Relaxed structures: RbK2TeH

In RbK2TeH, a fraction x of the Rb atoms was replaced by Cs. Every composition used one cell of 10 atoms with 2 of these sites, and the atoms and the lattice relaxed.

RbK2TeH (P4/mmm), relaxed in LDA (GPAW):
{"group": "P4/mmm", "cell": {"a": 5.21, "c": 5.311}, "sites": [["H", "1b", 0, 0, 0.5], ["K", "2e", 0, 0.5, 0.5], ["Rb", "1a", 0, 0, 0], ["Te", "1c", 0.5, 0.5, 0]]}

RbK2TeH (P4/mmm), relaxed in revTPSS (VASP):
{"group": "P4/mmm", "cell": {"a": 5.433, "c": 5.538}, "sites": [["H", "1b", 0, 0, 0.5], ["K", "2e", 0, 0.5, 0.5], ["Rb", "1a", 0, 0, 0], ["Te", "1c", 0.5, 0.5, 0]]}

CsRbK4Te2H2 (I4/mmm), relaxed in PBEsol (our DFT code):
{"group": "I4/mmm", "cell": {"a": 7.625, "c": 11.099}, "sites": [["Cs", "2a", 0, 0, 0], ["H", "4e", 0, 0, 0.2574], ["K", "8f", 0.25, 0.25, 0.25], ["Rb", "2b", 0, 0, 0.5], ["Te", "4c", 0, 0.5, 0]]}

CsRbK4Te2H2 (I4/mmm), relaxed in LDA (GPAW):
{"group": "I4/mmm", "cell": {"a": 7.442, "c": 10.822}, "sites": [["Cs", "2a", 0, 0, 0], ["H", "4e", 0, 0, 0.2578], ["K", "8f", 0.25, 0.25, 0.25], ["Rb", "2b", 0, 0, 0.5], ["Te", "4c", 0, 0.5, 0]]}

CsRbK4Te2H2 (I4/mmm), relaxed in revTPSS (VASP):
{"group": "I4/mmm", "cell": {"a": 7.758, "c": 11.29}, "sites": [["Cs", "2a", 0, 0, 0], ["H", "4e", 0, 0, 0.2574], ["K", "8f", 0.25, 0.25, 0.25], ["Rb", "2b", 0, 0, 0.5], ["Te", "4c", 0, 0.5, 0]]}

CsK2TeH (P4/mmm), relaxed in r2SCAN (our DFT code):
{"group": "P4/mmm", "cell": {"a": 5.518, "c": 5.727}, "sites": [["Cs", "1a", 0, 0, 0], ["H", "1b", 0, 0, 0.5], ["K", "2e", 0, 0.5, 0.5], ["Te", "1c", 0.5, 0.5, 0]]}

CsK2TeH (P4/mmm), relaxed in PBEsol (our DFT code):
{"group": "P4/mmm", "cell": {"a": 5.435, "c": 5.666}, "sites": [["Cs", "1a", 0, 0, 0], ["H", "1b", 0, 0, 0.5], ["K", "2e", 0, 0.5, 0.5], ["Te", "1c", 0.5, 0.5, 0]]}

CsK2TeH (P4/mmm), relaxed in LDA (GPAW):
{"group": "P4/mmm", "cell": {"a": 5.309, "c": 5.528}, "sites": [["Cs", "1a", 0, 0, 0], ["H", "1b", 0, 0, 0.5], ["K", "2e", 0, 0.5, 0.5], ["Te", "1c", 0.5, 0.5, 0]]}

CsK2TeH (P4/mmm), relaxed in revTPSS (VASP):
{"group": "P4/mmm", "cell": {"a": 5.532, "c": 5.765}, "sites": [["Cs", "1a", 0, 0, 0], ["H", "1b", 0, 0, 0.5], ["K", "2e", 0, 0.5, 0.5], ["Te", "1c", 0.5, 0.5, 0]]}
